Relaxed structures from a DFT study of β-Ga2O3 (C2/m) with F on 1.11% of the O sites (6.3×10²⁰ cm⁻³); periodic array of neutral dopants, site beside 3 Ga (1 of them tetrahedral), at the undoped r2SCAN lattice

They can include metastable forms, forms that only their symmetry keeps from distorting, and reference structures, such as a clean host or a free molecule. Many lattices were held, and may come from another functional.

A doped cell (1 F, 60 Ga and 89 O atoms), relaxed in r2SCAN on the undoped crystal's lattice:
150
Lattice="7.5168 7.5993 -5.6385 7.5168 -7.5993 -5.6385 -10.8679 0 -5.6456" pbc="T T T"
Ga 4.869 -0.002 -15.256
O 1.589 -0.005 -14.737
O 5.351 -0.003 -13.487
Ga 2.067 -3.038 -12.955
Ga 2.067 -0.001 -12.955
Ga 2.079 3.045 -12.932
O 3.071 -1.52 -12.676
O 9.223 -0.008 -12.683
O 3.072 1.517 -12.667
Ga -1.142 -3.039 -12.327
Ga 4.979 -1.52 -12.33
Ga -1.142 -0.001 -12.327
Ga 4.981 1.514 -12.329
Ga -1.145 3.041 -12.323
Ga 11.066 0.102 -12.206
O 12.965 -0.02 -11.66
O 0.745 -3.041 -11.635
O 6.874 -1.52 -11.633
O 0.745 0.001 -11.635
O 6.874 1.517 -11.632
O 0.744 3.044 -11.625
O 10.917 -1.52 -10.992
O -1.314 -4.562 -10.931
O 4.813 -3.038 -10.933
O -1.312 -1.52 -10.94
O 4.813 -0.002 -10.933
O -1.314 1.522 -10.931
O 10.931 1.549 -10.887
O 4.81 3.042 -10.93
O -1.321 4.563 -10.933
Ga 0.575 -4.558 -10.234
Ga 6.696 -3.041 -10.234
Ga 0.574 -1.52 -10.236
Ga 12.84 -1.52 -10.245
Ga 6.696 0.001 -10.234
Ga 0.575 1.519 -10.234
Ga 12.836 1.539 -10.208
Ga 6.692 3.045 -10.236
Ga 0.552 4.554 -10.235
O -3.649 -6.083 -9.913
O 2.486 -4.562 -9.894
O -3.646 -3.041 -9.904
O 8.616 -3.044 -9.921
O 2.482 -1.52 -9.908
O -3.646 0.001 -9.904
O 8.616 0.004 -9.921
O 2.486 1.523 -9.894
O -3.649 3.044 -9.913
O 8.597 3.054 -9.892
O 2.471 4.545 -9.87
O -3.649 6.079 -9.918
Ga 3.498 -6.07 -9.602
Ga -2.645 -4.562 -9.625
Ga 3.482 -3.037 -9.622
Ga -2.643 -1.52 -9.631
Ga 9.603 -1.52 -9.617
Ga 3.482 -0.003 -9.622
Ga -2.645 1.522 -9.625
Ga 9.582 1.535 -9.586
Ga 3.498 3.03 -9.602
Ga -2.648 4.562 -9.618
O 0.203 -6.079 -9.076
O 6.334 -4.563 -9.076
O -5.914 -4.548 -9.068
O 0.21 -3.04 -9.079
O -5.927 -1.52 -9.085
O 6.345 -1.52 -9.079
O 0.21 0 -9.079
O -5.914 1.508 -9.068
O 6.334 1.523 -9.076
O 0.203 3.039 -9.076
O -5.928 4.564 -9.098
O 6.308 4.571 -9.077
O 0.208 6.079 -9.08
F 3.954 6.079 -7.952
O -2.169 -4.569 -7.851
O -2.16 -1.52 -7.86
O 10.094 -1.52 -7.852
O -2.169 1.529 -7.851
O 3.952 -6.086 -7.819
O 10.092 -4.563 -7.831
O 3.969 -3.034 -7.85
O 3.969 -0.006 -7.85
O 10.092 1.523 -7.831
O 3.952 3.046 -7.819
O -2.166 4.562 -7.848
O 10.091 4.56 -7.837
Ga 0.684 -6.078 -7.307
Ga 6.811 -4.559 -7.301
Ga 0.691 -3.039 -7.307
Ga -5.451 -1.52 -7.319
Ga 6.816 -1.52 -7.304
Ga 0.691 -0.001 -7.307
Ga -5.438 1.515 -7.293
Ga 6.811 1.519 -7.301
Ga 0.684 3.038 -7.307
Ga 6.814 4.557 -7.311
Ga 0.676 6.079 -7.307
O 7.81 -6.081 -7.016
O 1.689 -4.562 -7.013
O -4.44 -3.031 -6.999
O 7.817 -3.041 -7.023
O 1.691 -1.52 -7.018
O -4.44 -0.009 -6.999
O 7.817 0.002 -7.023
O 1.689 1.522 -7.013
O -4.445 3.043 -7.029
O 7.81 3.041 -7.016
O 1.706 4.568 -7.045
O 7.807 6.079 -7.017
Ga 3.596 -4.531 -6.686
Ga -2.519 -3.047 -6.716
Ga -8.665 -1.52 -6.692
Ga 3.6 -1.52 -6.688
Ga -2.519 0.007 -6.716
Ga -8.662 1.518 -6.684
Ga 3.596 1.491 -6.686
Ga -2.536 3.046 -6.691
Ga 3.549 4.458 -6.567
O 5.48 -4.565 -5.985
O -0.643 -3.039 -5.995
O -6.766 -1.52 -5.986
O 5.487 -1.52 -5.991
O -0.643 -0.001 -5.995
O -6.772 1.516 -5.986
O 5.48 1.525 -5.985
O -0.643 3.043 -5.994
O 5.448 4.58 -6.021
O 3.427 -3.037 -5.289
O -2.686 -1.52 -5.322
O -8.838 -0.003 -5.294
O 3.427 -0.002 -5.289
O -2.706 1.518 -5.291
O 3.415 3.01 -5.248
Ga 5.316 -3.037 -4.591
Ga -0.801 -1.52 -4.599
Ga -6.965 0.006 -4.596
Ga 5.316 -0.003 -4.591
Ga -0.825 1.515 -4.597
Ga 5.319 3.021 -4.569
O 1.096 -1.52 -4.256
O 1.08 1.506 -4.253
Ga -4.098 -1.52 -4.172
O -5.046 0.015 -4.231
Ga 2.1 -3.037 -3.972
Ga 2.1 -0.003 -3.972
Ga 2.065 3.025 -3.947
O -1.209 -0.011 -3.439
O 2.574 0 -2.198
Ga -0.703 0.003 -1.672

A doped cell (1 F, 60 Ga and 89 O atoms), relaxed in r2SCAN on the undoped crystal's lattice:
150
Lattice="7.5168 7.5993 -5.6385 7.5168 -7.5993 -5.6385 -10.8679 0 -5.6456" pbc="T T T"
Ga 4.865 -0.006 -15.261
O 1.591 0.003 -14.716
O 5.355 -0.014 -13.491
Ga 2.07 -3.041 -12.944
Ga 2.07 0.001 -12.944
Ga 2.073 3.039 -12.941
O 3.07 -1.52 -12.657
O 9.202 -0.002 -12.666
O 3.079 1.52 -12.662
Ga -1.145 -3.042 -12.335
Ga 4.976 -1.52 -12.327
Ga -1.145 0.002 -12.335
Ga 11.105 0.013 -12.291
Ga 4.985 1.49 -12.331
Ga -1.146 3.038 -12.338
O 0.741 -3.041 -11.63
O 6.861 -1.52 -11.622
O 0.741 0.001 -11.63
O 12.994 0.001 -11.626
O 6.868 1.526 -11.63
O 0.742 3.039 -11.635
O 4.816 3.054 -10.951
O -1.312 -4.565 -10.947
O 4.809 -3.039 -10.928
O -1.318 -1.52 -10.926
O 10.933 -1.52 -10.912
O 4.809 0 -10.928
O -1.312 1.525 -10.947
O 10.934 1.527 -10.923
O -1.321 4.564 -10.934
Ga 0.571 -4.557 -10.234
Ga 6.694 -3.04 -10.226
Ga 0.567 -1.52 -10.237
Ga 12.822 -1.52 -10.222
Ga 6.694 0 -10.226
Ga 0.571 1.518 -10.234
Ga 12.823 1.521 -10.225
Ga 6.693 3.04 -10.228
Ga 0.552 4.55 -10.245
O -3.654 -6.091 -9.916
O 2.482 -4.558 -9.902
O -3.637 -3.043 -9.885
O 8.601 -3.04 -9.903
O 2.473 -1.52 -9.896
O -3.637 0.003 -9.885
O 8.601 0 -9.903
O 2.482 1.518 -9.902
O -3.654 3.051 -9.916
O 8.602 3.052 -9.907
O 2.473 4.537 -9.924
O -3.654 6.079 -9.912
Ga -2.65 -4.578 -9.658
Ga -2.65 1.539 -9.658
Ga 3.495 -6.069 -9.621
Ga 3.478 -3.036 -9.614
Ga -2.641 -1.52 -9.614
Ga 9.6 -1.52 -9.606
Ga 3.478 -0.003 -9.614
Ga 9.596 1.522 -9.617
Ga 3.495 3.029 -9.621
Ga -2.652 4.566 -9.622
Ga 3.295 6.079 -9.469
O 0.206 -6.077 -9.081
O -5.915 -4.554 -9.076
O 6.323 -4.566 -9.076
O 0.189 -3.037 -9.072
O -5.902 -1.52 -9.073
O 6.33 -1.52 -9.071
O 0.189 -0.003 -9.072
O -5.915 1.514 -9.076
O 6.323 1.527 -9.076
O 0.206 3.038 -9.081
O -5.926 4.557 -9.077
O 6.334 4.584 -9.092
O 0.25 6.079 -9.08
O -2.139 -4.614 -7.889
O -2.139 1.574 -7.889
O -2.162 4.573 -7.852
O 3.956 -6.084 -7.844
O 10.086 -4.561 -7.85
O 3.959 -3.038 -7.843
O -2.219 -1.52 -7.801
O 10.084 -1.52 -7.837
O 3.959 -0.001 -7.843
O 10.086 1.521 -7.85
O 3.956 3.045 -7.844
O 10.102 4.557 -7.835
O 3.968 6.079 -7.802
Ga 0.683 -6.078 -7.308
Ga 6.81 -4.562 -7.303
Ga 0.684 -3.034 -7.303
Ga -5.424 -1.52 -7.3
Ga 6.817 -1.52 -7.301
Ga 0.684 -0.006 -7.303
Ga -5.443 1.52 -7.303
Ga 6.81 1.522 -7.303
Ga 0.683 3.039 -7.308
Ga 6.804 4.562 -7.303
Ga 0.667 6.079 -7.288
O 7.811 -6.085 -7.031
O 1.676 -4.554 -7.01
O -4.42 -3.045 -7.002
O 7.813 -3.044 -7.014
O 1.685 -1.52 -7.003
O -4.42 0.005 -7.002
O 7.813 0.004 -7.014
O 1.676 1.514 -7.01
O -4.438 3.04 -7.024
O 7.811 3.045 -7.031
O 1.685 4.562 -7.028
O 7.814 6.079 -7.034
Ga -2.515 -3.132 -6.788
Ga -2.515 0.092 -6.788
Ga 3.596 -4.557 -6.689
Ga -8.66 -1.52 -6.696
Ga 3.603 -1.52 -6.684
Ga -8.663 1.522 -6.7
Ga 3.596 1.517 -6.689
Ga -2.532 3.07 -6.692
Ga 3.588 4.546 -6.652
O 5.485 -4.562 -5.988
O -0.692 -2.985 -5.998
O -6.765 -1.52 -5.997
O 5.492 -1.52 -5.984
O -0.692 -0.054 -5.998
O -6.774 1.521 -5.996
O 5.485 1.523 -5.988
O -0.649 3.033 -5.992
O 5.477 4.559 -5.988
O 3.439 -3.043 -5.291
O -8.838 -0.004 -5.296
O 3.439 0.003 -5.291
O -2.701 1.505 -5.312
O 3.417 3.032 -5.285
F -2.813 -1.52 -5.172
Ga 5.323 -3.039 -4.592
Ga -0.698 -1.52 -4.57
Ga -6.965 0.01 -4.607
Ga 5.323 -0.001 -4.592
Ga -0.824 1.52 -4.589
Ga 5.307 3.038 -4.587
O 1.158 -1.52 -4.258
O -5.044 0.023 -4.285
O 1.086 1.508 -4.269
Ga 2.131 -3.058 -3.969
Ga 2.131 0.018 -3.969
Ga 2.079 3.038 -3.979
O -1.183 -0.024 -3.454
O 2.585 0.003 -2.197
Ga -0.713 -0.003 -1.665
